Relaxed structures: HfRh6Sb

In HfRh6Sb, one Rh atom in 24 (site 2 of 2) was replaced by Cu or Ag. All runs used one cell of 32 atoms, in which the atoms and the lattice relaxed.

HfRh6Sb (P4/mmm), relaxed in r2SCAN:
{"group": "P4/mmm", "cell": {"a": 5.543, "c": 3.923}, "sites": [["Hf", "1a", 0, 0, 0], ["Rh", "2f", 0, 0.5, 0], ["Rh", "4k", 0.2494, 0.2494, 0.5], ["Sb", "1c", 0.5, 0.5, 0]]}

HfRh6Sb (P4/mmm), relaxed in PBEsol:
{"group": "P4/mmm", "cell": {"a": 5.515, "c": 3.902}, "sites": [["Hf", "1a", 0, 0, 0], ["Rh", "2f", 0, 0.5, 0], ["Rh", "4k", 0.2492, 0.2492, 0.5], ["Sb", "1c", 0.5, 0.5, 0]]}

Cu substituting for Rh (site 2 of 2) in HfRh6Sb (P4/mmm), 1 in 24, relaxed in r2SCAN:
{"group": "Fmm2", "cell": {"a": 7.88, "b": 15.496, "c": 15.754}, "sites": [["Cu", "4a", 0, 0, 0.1281], ["Hf", "8b", 0.25, 0.25, 0.5], ["Hf", "8d", 0.2467, 0, 0.7514], ["Rh", "4a", 0, 0, 0.3735], ["Rh", "4a", 0, 0, 0.6266], ["Rh", "4a", 0, 0, 0.8734], ["Rh", "8c", 0, 0.123, 0.0002], ["Rh", "8c", 0, 0.1244, 0.2492], ["Rh", "8c", 0, 0.1249, 0.5], ["Rh", "8c", 0, 0.1263, 0.7501], ["Rh", "8c", 0, 0.2494, 0.1231], ["Rh", "8c", 0, 0.2495, 0.3765], ["Rh", "16e", 0.2476, 0.1241, 0.1248], ["Rh", "16e", 0.2495, 0.1254, 0.8749], ["Sb", "8b", 0.25, 0.25, 0.2499], ["Sb", "8d", 0.2476, 0, 0.4995]]}

Cu substituting for Rh (site 2 of 2) in HfRh6Sb (P4/mmm), 1 in 24, relaxed in PBEsol:
{"group": "Fmm2", "cell": {"a": 7.833, "b": 15.432, "c": 15.667}, "sites": [["Cu", "4a", 0, 0, 0.3719], ["Hf", "8b", 0.25, 0.25, 0.0001], ["Hf", "8d", 0.2471, 0, 0.7488], ["Rh", "4a", 0, 0, 0.1264], ["Rh", "4a", 0, 0, 0.6265], ["Rh", "4a", 0, 0, 0.8735], ["Rh", "8c", 0, 0.1233, 0.4998], ["Rh", "8c", 0, 0.1245, 0.2507], ["Rh", "8c", 0, 0.125, 0], ["Rh", "8c", 0, 0.1259, 0.7499], ["Rh", "8c", 0, 0.2495, 0.3768], ["Rh", "8c", 0, 0.2495, 0.1237], ["Rh", "16e", 0.2476, 0.1241, 0.3752], ["Rh", "16e", 0.2496, 0.1253, 0.6251], ["Sb", "8b", 0.25, 0.25, 0.2502], ["Sb", "8d", 0.2478, 0, 0.0005]]}

Ag substituting for Rh (site 2 of 2) in HfRh6Sb (P4/mmm), 1 in 24, relaxed in r2SCAN:
{"group": "Fmm2", "cell": {"a": 7.906, "b": 15.544, "c": 15.809}, "sites": [["Ag", "4a", 0, 0, 0.3721], ["Hf", "8b", 0.25, 0.25, 0], ["Hf", "8d", 0.2419, 0, 0.747], ["Rh", "4a", 0, 0, 0.1281], ["Rh", "4a", 0, 0, 0.6253], ["Rh", "4a", 0, 0, 0.8733], ["Rh", "8c", 0, 0.125, 0.5008], ["Rh", "8c", 0, 0.1253, 0.9999], ["Rh", "8c", 0, 0.1265, 0.7494], ["Rh", "8c", 0, 0.127, 0.249], ["Rh", "8c", 0, 0.2489, 0.3773], ["Rh", "8c", 0, 0.2494, 0.1232], ["Rh", "16e", 0.2487, 0.1261, 0.8749], ["Rh", "16e", 0.2495, 0.126, 0.6251], ["Sb", "8b", 0.25, 0.25, 0.2505], ["Sb", "8d", 0.2429, 0, 0.0033]]}

Ag substituting for Rh (site 2 of 2) in HfRh6Sb (P4/mmm), 1 in 24, relaxed in PBEsol:
{"group": "Fmm2", "cell": {"a": 7.858, "b": 15.477, "c": 15.715}, "sites": [["Ag", "4a", 0, 0, 0.1277], ["Hf", "8b", 0.25, 0.25, 0.4999], ["Hf", "8d", 0.2427, 0, 0.7527], ["Rh", "4a", 0, 0, 0.3722], ["Rh", "4a", 0, 0, 0.6266], ["Rh", "4a", 0, 0, 0.8746], ["Rh", "8c", 0, 0.125, 0.9992], ["Rh", "8c", 0, 0.1255, 0.5001], ["Rh", "8c", 0, 0.1261, 0.7505], ["Rh", "8c", 0, 0.1268, 0.251], ["Rh", "8c", 0, 0.249, 0.1229], ["Rh", "8c", 0, 0.2495, 0.3766], ["Rh", "16e", 0.2487, 0.126, 0.625], ["Rh", "16e", 0.2495, 0.1259, 0.8749], ["Sb", "8b", 0.25, 0.25, 0.2495], ["Sb", "8d", 0.2433, 0, 0.4971]]}
